Li3TaSe2Te2 (F-43m)

This crystal was modelled from Cu3TaSe2Te2 (Cmm2) by replacing Cu by Li, then rearranging the Se and Te atoms into a pattern of space group Imm2.

Method
We optimised the atoms and lattice with plane-wave PBEsol in GPAW, keeping the symmetry. We then ran the hybrid HSE06 (VASP) on the result. For comparison we relaxed it with the machine-learned potential MACE-MPA-0.

Computing times, on virtual CPUs of a shared server
Method | k-points | One run
PBEsol (GPAW) | 4×4×4 | 4.3 min on 2 CPUs
r2SCAN (VASP) | 4×4×4 | not given
HSE06 (VASP) | 2×2×2 | not given
MACE-MPA-0 | n/a | under 1 s on 1 CPU
One run is the wall time to compute the 16-atom cell from scratch, at fixed geometry with those k-points, plus any analysis of its bands, orbitals and charges, which differs between methods.

Spin-orbit coupling is left out of the properties listed below, though the crystal holds Te.

Properties
Band gap (eV): PBEsol gives 2.06, HSE06 gives 2.86
Formation energy (eV/atom): PBEsol gives −0.775, MACE-MPA-0 gives −0.889
Volume per atom (Å³): PBEsol gives 32.52, MACE-MPA-0 gives 33.58
Bulk modulus (GPa): MACE-MPA-0 gives 15

In PBEsol the gap is nearly direct in this ordered cell; the valence edge is mainly Te p; the conduction edge is mainly Ta d.

Stability
At 0 K, MACE-MPA-0 finds no imaginary vibration at the zone centre. In PBEsol another ordering, of space group Cmm2, lies 3 meV/atom lower.

Structure
The crystal is cubic (F-43m). Its primitive cell in fractional coordinates:
a, b, c = 9.028, 9.028, 9.028 Å; α, β, γ = 60°, 120°, 120°
Li 0.2429 0.2429 0.7571
Li 0.7571 0.7571 0.2429
Li 0.2429 0.7571 0.2429
Li 0.7571 0.2429 0.7571
Li 0.2429 0.2429 0.2429
Li 0.7571 0.7571 0.7571
Se 0.8916 0.6747 0.1084
Se 0.8916 0.1084 0.6747
Se 0.3253 0.1084 0.1084
Se 0.8916 0.1084 0.1084
Te 0.3817 0.1452 0.6183
Te 0.3817 0.6183 0.1452
Te 0.8548 0.6183 0.6183
Te 0.3817 0.6183 0.6183
Ta 0.5 0.5 0.5
Ta 0 0 0